Relaxed structures: Ag3InP2O8

In Ag3InP2O8, a fraction x of the Ag atoms was replaced by Cu. Every composition used one cell of 14 atoms with 3 of these sites, and the atoms and the lattice relaxed.

CuAg2InP2O8 (C2/m), unstable to distortion according to a learned potential, relaxed in PBEsol (VASP):
{"group": "C2/m", "cell": {"a": 8.53, "b": 5.5, "c": 7.325, "beta": 99.55}, "sites": [["Ag", "4i", 0.1373, 0.5, 0.1437], ["Cu", "2a", 0, 0, 0], ["In", "2c", 0, 0, 0.5], ["O", "4i", 0.2155, 0, 0.0934], ["O", "4i", 0.2363, 0, 0.4488], ["O", "8j", 0.0643, 0.2719, 0.7112], ["P", "4i", 0.1733, 0.5, 0.7138]]}

CuAg2InP2O8 (C2/m), unstable to distortion according to a learned potential, relaxed in r2SCAN (VASP):
{"group": "C2/m", "cell": {"a": 8.563, "b": 5.511, "c": 7.349, "beta": 99.75}, "sites": [["Ag", "4i", 0.1417, 0.5, 0.1488], ["Cu", "2a", 0, 0, 0], ["In", "2c", 0, 0, 0.5], ["O", "4i", 0.215, 0, 0.0977], ["O", "4i", 0.2354, 0, 0.4479], ["O", "8j", 0.067, 0.2736, 0.7087], ["P", "4i", 0.1742, 0.5, 0.712]]}

Cu2AgInP2O8 (C2/m), unstable to distortion according to a learned potential, relaxed in PBEsol (VASP):
{"group": "C2/m", "cell": {"a": 8.653, "b": 5.44, "c": 7.261, "beta": 90.49}, "sites": [["Ag", "2a", 0, 0, 0], ["Cu", "4i", 0.1108, 0.5, 0.1141], ["In", "2c", 0, 0, 0.5], ["O", "4i", 0.2382, 0, 0.444], ["O", "4i", 0.2403, 0.5, 0.9058], ["O", "8j", 0.0383, 0.2746, 0.7126], ["P", "4i", 0.1526, 0.5, 0.7178]]}

Cu2AgInP2O8 (C2/m), unstable to distortion according to a learned potential, relaxed in r2SCAN (VASP):
{"group": "C2/m", "cell": {"a": 8.657, "b": 5.46, "c": 7.256, "beta": 90.87}, "sites": [["Ag", "2a", 0, 0, 0], ["Cu", "4i", 0.1145, 0.5, 0.1175], ["In", "2c", 0, 0, 0.5], ["O", "4i", 0.238, 0, 0.443], ["O", "4i", 0.239, 0.5, 0.9036], ["O", "8j", 0.04, 0.2767, 0.7103], ["P", "4i", 0.1526, 0.5, 0.7159]]}

Cu3InP2O8 (C2/m), unstable to distortion according to a learned potential, relaxed in PBEsol (VASP):
{"group": "C2/m", "cell": {"a": 8.29, "b": 5.553, "c": 6.968, "beta": 95.85}, "sites": [["Cu", "2a", 0, 0, 0], ["Cu", "4i", 0.1217, 0.5, 0.126], ["In", "2c", 0, 0, 0.5], ["O", "4i", 0.2326, 0, 0.0759], ["O", "4i", 0.2429, 0, 0.447], ["O", "8j", 0.043, 0.2773, 0.7211], ["P", "4i", 0.1595, 0.5, 0.7258]]}

Cu3InP2O8 (C2/m), unstable to distortion according to a learned potential, relaxed in r2SCAN (VASP):
{"group": "C2/m", "cell": {"a": 8.311, "b": 5.556, "c": 6.982, "beta": 96.08}, "sites": [["Cu", "2a", 0, 0, 0], ["Cu", "4i", 0.1245, 0.5, 0.1274], ["In", "2c", 0, 0, 0.5], ["O", "4i", 0.2333, 0, 0.0797], ["O", "4i", 0.2422, 0, 0.4463], ["O", "8j", 0.0453, 0.2787, 0.7188], ["P", "4i", 0.16, 0.5, 0.7235]]}
